Relaxed structures: GaF3

In GaF3, one Ga atom in 8 was replaced by Si or V. All runs used one cell of 32 atoms, in which the atoms and the lattice relaxed.

Si substituting for Ga in GaF3 (R-3c), 1 in 8, relaxed in PBE (GPAW):
{"group": "R-3", "cell": {"a": 10.294, "c": 13.389}, "sites": [["F", "18f", 0.0028, 0.6974, 0.7452], ["F", "18f", 0.0047, 0.8064, 0.2483], ["F", "18f", 0.0259, 0.8592, 0.9159], ["F", "18f", 0.031, 0.1509, 0.4254], ["Ga", "3a", 0, 0, 0], ["Ga", "9d", 0, 0.5, 0.5], ["Ga", "9e", 0, 0.5, 0], ["Si", "3b", 0, 0, 0.5]]}

V substituting for Ga in GaF3 (R-3c), 1 in 8, spin-polarized, relaxed in PBE (GPAW):
{"group": "R-3", "cell": {"a": 10.222, "c": 13.411}, "sites": [["F", "18f", 0.0007, 0.1932, 0.7496], ["F", "18f", 0.0012, 0.3079, 0.2488], ["F", "18f", 0.0251, 0.1669, 0.4151], ["F", "18f", 0.0269, 0.8601, 0.9168], ["Ga", "3a", 0, 0, 0], ["Ga", "9d", 0, 0.5, 0.5], ["Ga", "9e", 0, 0.5, 0], ["V", "3b", 0, 0, 0.5]]}
